Relaxed structures: Zr2WMo3N6

Biaxial strain was applied to Zr2WMo3N6 in the (11-20) plane. Positive strain is tensile. The atoms and the rest of the lattice relaxed, so that the only stress is the imposed one.

Zr2WMo3N6 (P3m1), unstable to distortion according to a learned potential, relaxed in PBEsol (VASP):
{"group": "P3m1", "cell": {"a": 2.896, "c": 17.347}, "sites": [["Mo", "1a", 0, 0, 0.1681], ["Mo", "1a", 0, 0, 0.329], ["Mo", "1a", 0, 0, 0.6662], ["N", "1b", "1/3", "2/3", 0.2469], ["N", "1b", "1/3", "2/3", 0.587], ["N", "1b", "1/3", "2/3", 0.9267], ["N", "1c", "2/3", "1/3", 0.0862], ["N", "1c", "2/3", "1/3", 0.4068], ["N", "1c", "2/3", "1/3", 0.7455], ["W", "1a", 0, 0, 0.0052], ["Zr", "1a", 0, 0, 0.4976], ["Zr", "1a", 0, 0, 0.8347]]}

Zr2WMo3N6 (P3m1), -2% biaxial strain in the (11-20) plane, relaxed in r2SCAN (VASP):
{"group": "Cm", "cell": {"a": 4.956, "b": 2.967, "c": 17.077, "beta": 90.0}, "sites": [["Mo", "2a", 0.0004, 0, 0.6662], ["Mo", "2a", 0.4992, 0.5, 0.1681], ["Mo", "2a", 0.4995, 0.5, 0.3291], ["N", "2a", 0.161, 0.5, 0.0858], ["N", "2a", 0.1616, 0.5, 0.7461], ["N", "2a", 0.1618, 0.5, 0.4079], ["N", "2a", 0.3377, 0, 0.2472], ["N", "2a", 0.3387, 0, 0.926], ["N", "2a", 0.3393, 0, 0.5862], ["W", "2a", 0.0002, 0, 0.0052], ["Zr", "2a", 0.0002, 0, 0.8346], ["Zr", "2a", 0.0005, 0, 0.4976]]}

Zr2WMo3N6 (P3m1), -2% biaxial strain in the (11-20) plane, relaxed in PBEsol (VASP):
{"group": "Cm", "cell": {"a": 4.915, "b": 2.942, "c": 17.0, "beta": 90.0}, "sites": [["Mo", "2a", 0.0003, 0, 0.6662], ["Mo", "2a", 0.4993, 0.5, 0.1681], ["Mo", "2a", 0.4997, 0.5, 0.329], ["N", "2a", 0.161, 0.5, 0.0862], ["N", "2a", 0.1615, 0.5, 0.7458], ["N", "2a", 0.1619, 0.5, 0.4074], ["N", "2a", 0.3379, 0, 0.2472], ["N", "2a", 0.3385, 0, 0.926], ["N", "2a", 0.3392, 0, 0.5866], ["W", "2a", 0.5, 0.5, 0.0052], ["Zr", "2a", 0, 0, 0.8347], ["Zr", "2a", 0.0005, 0, 0.4975]]}

Zr2WMo3N6 (P3m1), -1% biaxial strain in the (11-20) plane, relaxed in r2SCAN (VASP):
{"group": "Cm", "cell": {"a": 5.006, "b": 2.942, "c": 17.251, "beta": 90.0}, "sites": [["Mo", "2a", 0.0002, 0, 0.6662], ["Mo", "2a", 0.4995, 0.5, 0.1681], ["Mo", "2a", 0.4998, 0.5, 0.3291], ["N", "2a", 0.1637, 0.5, 0.0857], ["N", "2a", 0.1644, 0.5, 0.4076], ["N", "2a", 0.1644, 0.5, 0.746], ["N", "2a", 0.3355, 0, 0.247], ["N", "2a", 0.3359, 0, 0.9263], ["N", "2a", 0.3362, 0, 0.5865], ["W", "2a", 0.0001, 0, 0.0052], ["Zr", "2a", 0.0001, 0, 0.8346], ["Zr", "2a", 0.0003, 0, 0.4977]]}

Zr2WMo3N6 (P3m1), -1% biaxial strain in the (11-20) plane, relaxed in PBEsol (VASP):
{"group": "Cm", "cell": {"a": 4.965, "b": 2.918, "c": 17.174, "beta": 90.0}, "sites": [["Mo", "2a", 0.0002, 0, 0.6662], ["Mo", "2a", 0.4996, 0.5, 0.168], ["Mo", "2a", 0.4998, 0.5, 0.329], ["N", "2a", 0.1638, 0.5, 0.0862], ["N", "2a", 0.1643, 0.5, 0.7457], ["N", "2a", 0.1644, 0.5, 0.4071], ["N", "2a", 0.3355, 0, 0.2471], ["N", "2a", 0.3359, 0, 0.9264], ["N", "2a", 0.3362, 0, 0.5868], ["W", "2a", 0, 0, 0.0052], ["Zr", "2a", 0.0001, 0, 0.8347], ["Zr", "2a", 0.0003, 0, 0.4976]]}

Zr2WMo3N6 (P3m1), +1% biaxial strain in the (11-20) plane, relaxed in r2SCAN (VASP):
{"group": "Cm", "cell": {"a": 5.107, "b": 2.898, "c": 17.6, "beta": 90.0}, "sites": [["Mo", "2a", 0.0002, 0, 0.3338], ["Mo", "2a", 0.4995, 0.5, 0.8319], ["Mo", "2a", 0.4998, 0.5, 0.6708], ["N", "2a", 0.1684, 0.5, 0.7534], ["N", "2a", 0.1691, 0.5, 0.0728], ["N", "2a", 0.1693, 0.5, 0.4131], ["N", "2a", 0.3305, 0, 0.9144], ["N", "2a", 0.3313, 0, 0.2544], ["N", "2a", 0.3314, 0, 0.5931], ["W", "2a", 0.0001, 0, 0.9947], ["Zr", "2a", 0.0002, 0, 0.1654], ["Zr", "2a", 0.0004, 0, 0.5022]]}

Zr2WMo3N6 (P3m1), +1% biaxial strain in the (11-20) plane, relaxed in PBEsol (VASP):
{"group": "Cm", "cell": {"a": 5.065, "b": 2.875, "c": 17.52, "beta": 90.0}, "sites": [["Mo", "2a", 0.0002, 0, 0.3338], ["Mo", "2a", 0.4995, 0.5, 0.8319], ["Mo", "2a", 0.4998, 0.5, 0.671], ["N", "2a", 0.1685, 0.5, 0.7532], ["N", "2a", 0.169, 0.5, 0.0729], ["N", "2a", 0.1693, 0.5, 0.4128], ["N", "2a", 0.3306, 0, 0.9139], ["N", "2a", 0.3312, 0, 0.2547], ["N", "2a", 0.3315, 0, 0.5935], ["W", "2a", 0.5, 0.5, 0.9947], ["Zr", "2a", 0, 0, 0.1653], ["Zr", "2a", 0.0004, 0, 0.5023]]}

Zr2WMo3N6 (P3m1), +2% biaxial strain in the (11-20) plane, relaxed in r2SCAN (VASP):
{"group": "Cm", "cell": {"a": 5.158, "b": 2.879, "c": 17.774, "beta": 90.0}, "sites": [["Mo", "2a", 0.0005, 0, 0.3337], ["Mo", "2a", 0.4989, 0.5, 0.8318], ["Mo", "2a", 0.4998, 0.5, 0.6707], ["N", "2a", 0.1699, 0.5, 0.7537], ["N", "2a", 0.1711, 0.5, 0.0724], ["N", "2a", 0.1718, 0.5, 0.4128], ["N", "2a", 0.328, 0, 0.9146], ["N", "2a", 0.3294, 0, 0.2546], ["N", "2a", 0.33, 0, 0.5935], ["W", "2a", 0.4998, 0.5, 0.9946], ["Zr", "2a", 0.0002, 0, 0.1654], ["Zr", "2a", 0.0008, 0, 0.5022]]}

Zr2WMo3N6 (P3m1), +2% biaxial strain in the (11-20) plane, relaxed in PBEsol (VASP):
{"group": "Cm", "cell": {"a": 5.116, "b": 2.856, "c": 17.694, "beta": 90.0}, "sites": [["Mo", "2a", 0.0004, 0, 0.3337], ["Mo", "2a", 0.499, 0.5, 0.8318], ["Mo", "2a", 0.4999, 0.5, 0.6709], ["N", "2a", 0.1701, 0.5, 0.7535], ["N", "2a", 0.1709, 0.5, 0.0725], ["N", "2a", 0.1716, 0.5, 0.4126], ["N", "2a", 0.3282, 0, 0.914], ["N", "2a", 0.3293, 0, 0.2548], ["N", "2a", 0.33, 0, 0.5939], ["W", "2a", 0.4997, 0.5, 0.9946], ["Zr", "2a", 0, 0, 0.1653], ["Zr", "2a", 0.0008, 0, 0.5023]]}

Zr2WMo3N6 (P3m1), +2% biaxial strain in the (11-20) plane, other dimensions held, relaxed in r2SCAN (VASP):
{"group": "Cm", "cell": {"a": 5.158, "b": 2.919, "c": 17.774, "beta": 90.0}, "sites": [["Mo", "2a", 0.0003, 0, 0.3337], ["Mo", "2a", 0.4992, 0.5, 0.8317], ["Mo", "2a", 0.4999, 0.5, 0.6708], ["N", "2a", 0.1684, 0.5, 0.7538], ["N", "2a", 0.1691, 0.5, 0.0721], ["N", "2a", 0.1696, 0.5, 0.4128], ["N", "2a", 0.3301, 0, 0.9148], ["N", "2a", 0.3313, 0, 0.2546], ["N", "2a", 0.3315, 0, 0.5936], ["W", "2a", 0.4999, 0.5, 0.9945], ["Zr", "2a", 0.0002, 0, 0.1654], ["Zr", "2a", 0.0006, 0, 0.5022]]}

Zr2WMo3N6 (P3m1), +2% biaxial strain in the (11-20) plane, other dimensions held, relaxed in PBEsol (VASP):
{"group": "Cm", "cell": {"a": 5.116, "b": 2.896, "c": 17.694, "beta": 90.0}, "sites": [["Mo", "2a", 0.0002, 0, 0.3337], ["Mo", "2a", 0.4994, 0.5, 0.8318], ["Mo", "2a", 0.4999, 0.5, 0.671], ["N", "2a", 0.1686, 0.5, 0.7536], ["N", "2a", 0.1692, 0.5, 0.0723], ["N", "2a", 0.1695, 0.5, 0.4126], ["N", "2a", 0.3304, 0, 0.9141], ["N", "2a", 0.331, 0, 0.2548], ["N", "2a", 0.3314, 0, 0.594], ["W", "2a", 0.4999, 0.5, 0.9945], ["Zr", "2a", 0.0001, 0, 0.1653], ["Zr", "2a", 0.0004, 0, 0.5023]]}
